Computed properties of Sr2Ca2Zn2P2BiSb (Cm)

Sr2Ca2Zn2P2BiSb was built from SrCaMgPSb (Cmc21) by replacing 50% of the Sb by Bi in an ordered pattern, then replacing Mg by Zn.

How was it computed?
We optimised the atoms and lattice with plane-wave HSE06, keeping the symmetry. For comparison we relaxed it with r2SCAN, r2SCAN+SOC and the hybrid CAM-B3LYP+SOC.

Computing times, on virtual CPUs of a shared AMD EPYC server
Method | k-points | One run
HSE06 | 4×2×4 | 98 s on 2 CPUs
r2SCAN | 6×4×6 | 3.2 min on 1 CPU
r2SCAN+SOC | 6×4×6 | 2.3 min on 4 CPUs
CAM-B3LYP+SOC | 4×2×4 | 2.9 min on 16 CPUs
One run is the wall time to compute the 10-atom cell from scratch, at fixed geometry with those k-points, plus any analysis of its bands, orbitals and charges, which differs between methods. Semilocal runs correct the energies, forces and stresses of HSE06 and CAM-B3LYP+SOC for a coarse k-mesh, and a single run's time leaves them out.

The formation energy's elemental references include orthorhombic P. CAM-B3LYP is a long-range-corrected hybrid that was made for molecules, and leaves out a solid's screening. CAM-B3LYP typically makes a semiconductor's gap 2.5 eV too wide. The HSE06 k-mesh is coarse, which can put its gap about 0.05 eV off.

Where are the atoms?
The crystal is monoclinic (Cm). Its primitive cell in POSCAR format:
Sr2Ca2Zn2P2BiSb
1.0
4.3532 0 0
0 0.029 7.6493
2.1766 -8.1435 -0.0317
Zn P Ca Sr Bi Sb
2 2 2 2 1 1
Direct
0.4096 0.7054 0.1807
0.5915 0.2117 0.817
0.1561 0.1259 0.6877
0.8436 0.6244 0.3129
0.0308 0.8717 0.9384
0.9716 0.3748 0.0569
0.2264 0.4881 0.5473
0.7726 0.9868 0.4548
0.4229 0.088 0.1542
0.5749 0.5843 0.8502

What does the calculation predict?
Property | HSE06 | r2SCAN | r2SCAN+SOC | CAM-B3LYP+SOC
Band gap (eV) | 0.74 | 0.40 | 0.27 | 2.86
Formation energy (eV/atom) | −0.965 | −1.019 | −1.013 | n/a
Volume per atom (Å³) | 27.12 | 26.92 | 26.90 | 27.38
Harmonic-mean hole mass (m_e) | n/a | 0.32 | n/a | n/a
Highest TO phonon at Γ (cm⁻¹) | 272 | 275 | n/a | n/a

What is known of its stability?
At 0 K, HSE06 finds no imaginary vibration at the zone centre.